Crystal record: CaCoSiO4 (Pnma)

The starting structure is that of CaMgGeO4 (Pnma), with Mg replaced by Co, and Ge replaced by Si.

VASP relaxed the atoms and the lattice in PBE+U, with PBE PAW potentials (O, Si, Ca_pv, Co), a 520 eV cutoff, Gaussian smearing of 0.05 eV, U = 3.32 eV on Co d and 2×4×5 k-points along the computed cell's own vectors. r2SCAN was run once at that geometry, with no U, from the same starting spins. The spins are collinear and spin–orbit coupling is left out, so no moment has an orbital part. An atom's moment is the part within a sphere round it, so the atoms' moments needn't add up to the cell's. In a test, such moments on V to Ni lay typically 0.2 to 0.4 μB from measured ordered moments. In a test, a search of spin orders like the one below ended with antiparallel spins for three in four known antiferromagnets, and with parallel ones for seven in eight ferromagnets.

Computing times, on virtual CPUs of a shared server
Method | k-points | Work | Runs | Total CPU time
PBE+U (VASP) | 2×4×5 | 1 cell of 28 atoms, relaxed | 4 | 11 h
r2SCAN (VASP) | 2×4×5 | 1 cell of 28 atoms, fixed geometry | 1 | 96 min
A total includes any relaxation, mostly from another method's geometry, and further runs for band edges, spin states, other properties or references, whose cells and meshes can differ.

The PBE+U formation energy is against the pure elements, each relaxed by the same method but with no U on Co. It includes the fitted corrections of Wang et al. (2021) that the Materials Project uses: −0.687 eV for each O and −1.638 eV for each Co. In a test on known compounds, such values lay typically 0.05 eV per atom from measured enthalpies, and over 0.18 in one case of ten. It doesn't show whether the crystal is stable against other compounds.

Property | Method and value
Net spin moment of the 28-atom cell | PBE+U gives 12.00 μB, r2SCAN gives 12.00 μB
Formation energy | PBE+U gives −2.849 eV/atom
Volume | PBE+U gives 12.58 Å³ per atom

In PBE+U the state given has parallel spins, and a gap at the computed k-points. Its spins started with sizes of 4 μB on Co. The crystal was first relaxed from a start with parallel spins, and two other patterns of signs were then tried at that geometry. The first state is the one given. The nearest other had antiparallel spins that cancel, and lay within 1 meV per atom of Co of it, above or below. So small a difference leaves the true order open. The relaxation kept the symmetry of the atoms and their starting spins. Any distortions of under 0.02 Å were then averaged out.

The crystal is orthorhombic, Pnma (No. 62), with a = 11.232 Å, b = 6.439 Å, c = 4.872 Å. These and the sites are of the conventional cell, and the computed one has 28 atoms.

Element | Site | Position | Spin moment in PBE+U (μB) | Spin moment in r2SCAN (μB)
O | 8d | 0.3514, 0.0453, 0.2230 | 0.04 | 0.04
O | 4c | 0.0519, 1/4, 0.2583 | 0.06 | 0.08
O | 4c | 0.0785, 3/4, 0.2510 | 0.06 | 0.08
Si | 4c | 0.4188, 1/4, 0.0883 | 0.00 | 0.00
Ca | 4c | 0.2241, 1/4, 0.5215 | 0.00 | 0.00
Co | 4a | 0, 0, 0 | 2.73 | 2.70